Relaxed structures: Sr2N

In Sr2N, every Sr atom was replaced by Ca or Ba. Each began in the structure of Sr2N, and the atoms and the lattice relaxed within its symmetry.

Sr2N (R-3m), relaxed in PBEsol (Quantum ESPRESSO):
{"group": "R-3m", "cell": {"a": 3.79, "c": 20.668}, "sites": [["N", "3a", 0, 0, 0], ["Sr", "6c", 0, 0, 0.2675]]}

Sr2N (R-3m), relaxed in LDA (SIESTA):
{"group": "R-3m", "cell": {"a": 3.723, "c": 20.115}, "sites": [["N", "3a", 0, 0, 0], ["Sr", "6c", 0, 0, 0.2658]]}

Ca2N (R-3m), relaxed in PBEsol (Quantum ESPRESSO):
{"group": "R-3m", "cell": {"a": 3.557, "c": 19.053}, "sites": [["Ca", "6c", 0, 0, 0.2681], ["N", "3a", 0, 0, 0]]}

Ca2N (R-3m), relaxed in LDA (SIESTA):
{"group": "R-3m", "cell": {"a": 3.502, "c": 18.596}, "sites": [["Ca", "6c", 0, 0, 0.2668], ["N", "3a", 0, 0, 0]]}

Ba2N (R-3m), relaxed in PBEsol (Quantum ESPRESSO):
{"group": "R-3m", "cell": {"a": 3.947, "c": 22.436}, "sites": [["Ba", "6c", 0, 0, 0.2672], ["N", "3a", 0, 0, 0]]}

Ba2N (R-3m), relaxed in LDA (SIESTA):
{"group": "R-3m", "cell": {"a": 3.845, "c": 21.659}, "sites": [["Ba", "6c", 0, 0, 0.2647], ["N", "3a", 0, 0, 0]]}

Ca2N (R-3m), held on the lattice of Sr2N, relaxed in PBEsol (Quantum ESPRESSO):
{"group": "R-3m", "cell": {"a": 3.79, "c": 20.666}, "sites": [["Ca", "6c", 0, 0, 0.2742], ["N", "3a", 0, 0, 0]]}

Ca2N (R-3m), held on the lattice of Sr2N, relaxed in LDA (SIESTA):
{"group": "R-3m", "cell": {"a": 3.723, "c": 20.114}, "sites": [["Ca", "6c", 0, 0, 0.2727], ["N", "3a", 0, 0, 0]]}
